Crystal record: TaHfSi2 (Pmmn)

This crystal was modelled from ZrTiSi2 (Pmm2; itself made from TiSi by substitution) by replacing Ti by Hf, then replacing Zr by Ta.

GPAW relaxed the cell in PBEsol, with GPAW's PBE PAW data sets, plane waves to 550 eV, Gaussian smearing of 0.1 eV. A copy was also relaxed with the machine-learned potential PET-OMAD-S.

Computing times, on virtual CPUs of a shared server
Method | k-points | One run
PBEsol (GPAW) | 9×5×7 | 4.2 min on 2 CPUs
PET-OMAD-S | n/a | under 1 s on 1 CPU
One run is the wall time to compute the 8-atom cell from scratch, at fixed geometry with those k-points, plus any analysis of its bands, orbitals and charges, which differs between methods.

A machine-learned potential finds that this structure, once disturbed, distorts and gains at least 269 meV per atom. The density of states is a broadened average over interpolated bands, and can be 20% or more from the value at the Fermi level itself.

Property | PBEsol | PET-OMAD-S
Formation energy (eV/atom) | −0.423 | −0.433
Volume per atom (Å³) | 16.38 | 16.36
Density of states at E_F (states/eV per atom) | 0.42 | n/a

It has no band gap in PBEsol, and the states at the Fermi level are mainly Ta d and Hf d.

At 0 K, PET-OMAD-S finds a vibration that is very soft or unstable.

The crystal is orthorhombic (Pmmn). Its primitive cell in POSCAR format:
TaHfSi2
1.0
3.6812 0 0
0 7.4937 0
0 0 4.7489
Si Hf Ta
4 2 2
Direct
0 0.7462 0.5159
0 0.2538 0.5159
0.5 0.2462 0.0856
0.5 0.7538 0.0856
0 0.5 0.01
0.5 0 0.5915
0.5 0.5 0.5169
0 0 0.0846